Relaxed structures: NiSiO3

A uniaxial stress strained NiSiO3 along [0001]. Positive strain is tensile. Indices refer to the conventional cell of the ordered crystal (R-3). The atoms and the rest of the lattice relaxed, so that the only stress is the imposed one.

NiSiO3 (R-3), spin-polarized, relaxed in HSE06:
{"group": "R-3", "cell": {"a": 4.702, "c": 13.624}, "sites": [["Ni", "6c", 0, 0, 0.1441], ["O", "18f", 0.0115, 0.3775, 0.9276], ["Si", "6c", 0, 0, 0.3418]]}

NiSiO3 (R-3), -0.75% uniaxial strain along [0001], spin-polarized, relaxed in HSE06:
{"group": "R-3", "cell": {"a": 4.709, "c": 13.522}, "sites": [["Ni", "6c", 0, 0, 0.1439], ["O", "18f", 0.0116, 0.6339, 0.9273], ["Si", "6c", 0, 0, 0.3421]]}

NiSiO3 (R-3), -0.75% uniaxial strain along [0001], spin-polarized, relaxed in PBEsol:
{"group": "R-3", "cell": {"a": 4.714, "c": 13.46}, "sites": [["Ni", "6c", 0, 0, 0.1447], ["O", "18f", 0.0123, 0.3757, 0.9267], ["Si", "6c", 0, 0, 0.3423]]}

NiSiO3 (R-3), -0.75% uniaxial strain along [0001], spin-polarized, relaxed in r2SCAN:
{"group": "R-3", "cell": {"a": 4.712, "c": 13.512}, "sites": [["Ni", "6c", 0, 0, 0.1442], ["O", "18f", 0.0115, 0.377, 0.9271], ["Si", "6c", 0, 0, 0.3423]]}

NiSiO3 (R-3), -1.5% uniaxial strain along [0001], spin-polarized, relaxed in HSE06:
{"group": "R-3", "cell": {"a": 4.716, "c": 13.42}, "sites": [["Ni", "6c", 0, 0, 0.1436], ["O", "18f", 0.0117, 0.3779, 0.927], ["Si", "6c", 0, 0, 0.3423]]}

NiSiO3 (R-3), -1.5% uniaxial strain along [0001], spin-polarized, relaxed in PBEsol:
{"group": "R-3", "cell": {"a": 4.722, "c": 13.359}, "sites": [["Ni", "6c", 0, 0, 0.1443], ["O", "18f", 0.0123, 0.3759, 0.9264], ["Si", "6c", 0, 0, 0.3425]]}

NiSiO3 (R-3), -1.5% uniaxial strain along [0001], spin-polarized, relaxed in r2SCAN:
{"group": "R-3", "cell": {"a": 4.72, "c": 13.41}, "sites": [["Ni", "6c", 0, 0, 0.1439], ["O", "18f", 0.0116, 0.3773, 0.9268], ["Si", "6c", 0, 0, 0.3426]]}

NiSiO3 (R-3), -2.25% uniaxial strain along [0001], spin-polarized, relaxed in HSE06:
{"group": "R-3", "cell": {"a": 4.723, "c": 13.317}, "sites": [["Ni", "6c", 0, 0, 0.1432], ["O", "18f", 0.0118, 0.6336, 0.9267], ["Si", "6c", 0, 0, 0.3425]]}

NiSiO3 (R-3), -2.25% uniaxial strain along [0001], spin-polarized, relaxed in PBEsol:
{"group": "R-3", "cell": {"a": 4.731, "c": 13.257}, "sites": [["Ni", "6c", 0, 0, 0.1439], ["O", "18f", 0.0124, 0.3761, 0.9261], ["Si", "6c", 0, 0, 0.3427]]}

NiSiO3 (R-3), -2.25% uniaxial strain along [0001], spin-polarized, relaxed in r2SCAN:
{"group": "R-3", "cell": {"a": 4.728, "c": 13.308}, "sites": [["Ni", "6c", 0, 0, 0.1435], ["O", "18f", 0.0117, 0.3775, 0.9266], ["Si", "6c", 0, 0, 0.3428]]}

NiSiO3 (R-3), -2.25% uniaxial strain along [0001], other dimensions held, spin-polarized, relaxed in HSE06:
{"group": "R-3", "cell": {"a": 4.702, "c": 13.317}, "sites": [["Ni", "6c", 0, 0, 0.1436], ["O", "18f", 0.0116, 0.634, 0.9267], ["Si", "6c", 0, 0, 0.3424]]}

NiSiO3 (R-3), -2.25% uniaxial strain along [0001], other dimensions held, spin-polarized, relaxed in PBEsol:
{"group": "R-3", "cell": {"a": 4.706, "c": 13.257}, "sites": [["Ni", "6c", 0, 0, 0.1443], ["O", "18f", 0.0122, 0.6366, 0.9261], ["Si", "6c", 0, 0, 0.3427]]}

NiSiO3 (R-3), -2.25% uniaxial strain along [0001], other dimensions held, spin-polarized, relaxed in r2SCAN:
{"group": "R-3", "cell": {"a": 4.705, "c": 13.308}, "sites": [["Ni", "6c", 0, 0, 0.1439], ["O", "18f", 0.0115, 0.6345, 0.9266], ["Si", "6c", 0, 0, 0.3427]]}
